Relaxed structures: GeSi9

One point defect at a time was put into GeSi9: Ge-on-Si antisite (site 2 of 9); Si vacancy (site 5 of 9). The perfect cell has 30 atoms. Its lattice was held, and the atoms relaxed.

GeSi9 (Cm), relaxed in r2SCAN (VASP):
{"group": "Cm", "cell": {"a": 6.686, "b": 3.86, "c": 15.906, "beta": 98.05}, "sites": [["Ge", "2a", 0.1999, 0.5, 0.1001], ["Si", "2a", 0.0002, 0.5, 0.5005], ["Si", "2a", 0.0507, 0, 0.1525], ["Si", "2a", 0.1005, 0, 0.3015], ["Si", "2a", 0.1492, 0.5, 0.9476], ["Si", "2a", 0.2497, 0, 0.7489], ["Si", "2a", 0.2995, 0, 0.8985], ["Si", "2a", 0.35, 0.5, 0.55], ["Si", "2a", 0.3999, 0.5, 0.6994], ["Si", "2a", 0.4503, 0, 0.351]]}

A neutral Ge-on-Si antisite (site 2 of 9) in GeSi9 (Cm), 30-atom cell, relaxed in r2SCAN (VASP):
30
Lattice="-5.7899 3.3428 0 -5.7899 -3.3428 0 1.93 1.1143 15.7493" pbc="T T T"
Ge -3.862 -2.227 1.57
Ge -5.79 1.112 1.57
Ge -1.927 1.116 1.572
Si -7.723 0.003 2.394
Si -3.856 0.002 2.393
Si -5.789 3.338 2.394
Si -7.746 0.016 4.736
Si -3.832 0.016 4.735
Si -5.789 3.312 4.736
Ge -5.788 -1.113 5.528
Si -1.929 -1.114 5.527
Si -3.859 2.229 5.527
Si -5.79 -1.114 7.918
Si -1.931 -1.114 7.883
Si -3.86 2.228 7.883
Si -9.647 1.112 8.67
Si -5.791 1.118 8.67
Si -1.934 1.112 8.67
Si -9.648 1.112 11.021
Si -5.791 1.117 11.021
Si -1.933 1.113 11.021
Si -7.719 -0.001 11.799
Si -3.862 -0.001 11.796
Si -0.001 0.001 11.799
Si -3.861 -0.001 14.147
Si -7.719 -0.001 14.152
Si 0 0.001 14.152
Si -5.788 -1.113 14.924
Si -1.932 -1.113 14.921
Si -3.86 2.226 14.921

A neutral Ge-on-Si antisite (site 2 of 9) in GeSi9 (Cm), 30-atom cell, relaxed in PBEsol (GPAW):
30
Lattice="-5.7964 3.3465 0 -5.7964 -3.3465 0 1.9321 1.1155 15.7596" pbc="T T T"
Ge -3.867 -2.23 1.569
Ge -5.797 1.112 1.569
Ge -1.93 1.117 1.572
Si -7.733 0.003 2.399
Si -3.86 0.002 2.399
Si -5.796 3.341 2.399
Si -7.758 0.018 4.742
Si -3.834 0.017 4.741
Si -5.796 3.312 4.742
Ge -5.796 -1.115 5.533
Si -1.932 -1.115 5.534
Si -3.864 2.231 5.534
Si -5.796 -1.115 7.929
Si -1.932 -1.115 7.891
Si -3.864 2.231 7.891
Si -9.657 1.113 8.676
Si -5.797 1.12 8.676
Si -1.936 1.113 8.676
Si -9.658 1.113 11.028
Si -5.797 1.119 11.028
Si -1.935 1.114 11.028
Si -7.727 -0.001 11.805
Si -3.866 -0.001 11.8
Si 0 0.002 11.805
Si -7.727 -0.001 14.158
Si -3.865 -0.001 14.152
Si 0 0.001 14.158
Si -5.794 -1.114 14.929
Si -1.934 -1.114 14.925
Si -3.864 2.229 14.925

A neutral Si vacancy (site 5 of 9) in GeSi9 (Cm), 30-atom cell, relaxed in r2SCAN (VASP):
29
Lattice="-5.7899 3.3428 0 -5.7899 -3.3428 0 1.93 1.1143 15.7493" pbc="T T T"
Ge -9.629 1.11 1.614
Ge -5.783 1.134 1.614
Ge -1.933 1.113 1.6
Si -3.872 -0.007 2.45
Si -7.687 -0.013 2.457
Si 0.005 0.035 2.457
Si -7.663 -0.015 4.843
Si -3.876 -0.009 4.826
Si 0.015 0.057 4.843
Si -1.915 -1.104 5.537
Si -3.844 2.236 5.537
Si -5.76 -1.097 5.79
Si -1.941 -1.118 7.877
Si -3.869 2.221 7.877
Si -3.961 -2.183 8.545
Si -5.8 1.004 8.545
Si -1.875 1.146 8.58
Si -3.9 -2.217 10.924
Si -5.8 1.073 10.924
Si -1.922 1.119 10.944
Si -7.742 0.001 11.734
Si -5.8 3.323 11.734
Si -3.868 -0.005 11.754
Si -7.729 0.005 14.122
Si -3.857 0.002 14.143
Si -5.79 3.333 14.122
Si -5.798 -1.119 14.912
Si -7.714 2.224 14.93
Si -3.861 2.236 14.93

A neutral Si vacancy (site 5 of 9) in GeSi9 (Cm), 30-atom cell, relaxed in PBEsol (GPAW):
29
Lattice="-5.7964 3.3465 0 -5.7964 -3.3465 0 1.9321 1.1155 15.7596" pbc="T T T"
Ge -9.63 1.104 1.628
Ge -5.791 1.148 1.628
Ge -1.948 1.106 1.606
Si -7.679 -0.026 2.524
Si -3.897 -0.019 2.52
Si 0.002 0.056 2.524
Si -7.629 -0.05 4.926
Si -3.939 -0.043 4.919
Si 0.007 0.111 4.926
Si -7.72 2.234 5.554
Si -3.857 2.237 5.554
Si -5.778 -1.105 6.161
Si -7.73 2.225 7.896
Si -3.87 2.233 7.896
Si -4.067 -2.115 8.443
Si -5.797 0.882 8.443
Si -1.761 1.215 8.465
Si -3.917 -2.206 10.856
Si -5.801 1.057 10.856
Si -1.904 1.131 10.869
Si -7.757 0.008 11.681
Si -3.859 0.003 11.708
Si -5.804 3.318 11.681
Si -7.741 0.008 14.089
Si -3.856 0.005 14.122
Si -5.795 3.332 14.089
Si -5.808 -1.122 14.899
Si -7.718 2.224 14.931
Si -3.865 2.243 14.931
